Crystal record: In2B2O4SeS (Cm)

This crystal was modelled from YBO2Se (Cmc21) by replacing 50% of the Se by S in an ordered pattern, then replacing Y by In.

Method
The geometry is from r2SCAN (our DFT code, 500 eV cutoff) under symmetry constraints. Single-point runs followed with the hybrid HSE06 (VASP).

Computing times, on virtual CPUs of a shared AMD EPYC server
Method | k-points | One run
r2SCAN (our DFT code) | 5×5×6 | 95 s on 1 CPU
r2SCAN+D3(BJ) (our DFT code) | 5×5×6 | 63 s on 1 CPU
DD-PBE0+SOC (our DFT code) | 3×3×4 | 5 min on 2 CPUs
HSE06 (VASP) | 3×3×4 | not given
One run is the wall time to compute the 10-atom cell from scratch, at fixed geometry with those k-points, plus any analysis of its bands, orbitals and charges, which differs between methods. One run of DD-PBE0+SOC (our DFT code) leaves out the run for its permittivity.

An atom moved by 0.9 Å as the cell relaxed, so its bonds may not be those that it was built with. The cell's proportions changed by 43% as it relaxed. The formation energy's elemental references include the S8 molecule.

Structure
The crystal is monoclinic (Cm). Its primitive cell in JSON:
{"lattice_angstrom": [[2.2606, -9.0483, 0.5654], [2.2606, 9.0483, -0.5654], [0.0, -0.2756, 4.3189]], "species": ["B", "B", "O", "O", "O", "O", "S", "Se", "In", "In"], "fractional": [[0.9631, 0.0369, 0.1125], [0.0358, 0.9642, 0.5734], [0.972, 0.028, 0.429], [0.027, 0.973, 0.9003], [0.8937, 0.1063, 0.0502], [0.1058, 0.8942, 0.4388], [0.6997, 0.3003, 0.0244], [0.3018, 0.6982, 0.4386], [0.8318, 0.1682, 0.6854], [0.1692, 0.8308, 0.8201]]}

Stability
At 0 K, r2SCAN finds no imaginary vibration at the zone centre, though PBEsol in our DFT code finds almost no stiffness against one strain.

Properties
Band gap (eV): r2SCAN gives 1.76, HSE06 gives 2.32
Formation energy (eV/atom): r2SCAN gives −1.746
Volume per atom (Å³): r2SCAN gives 17.60
Mean static permittivity: r2SCAN gives 12.2

In r2SCAN the gap is nearly direct; the valence edge is mainly S p and Se p. LDA in the program VASP disagrees on the band gap, giving 1.17 eV.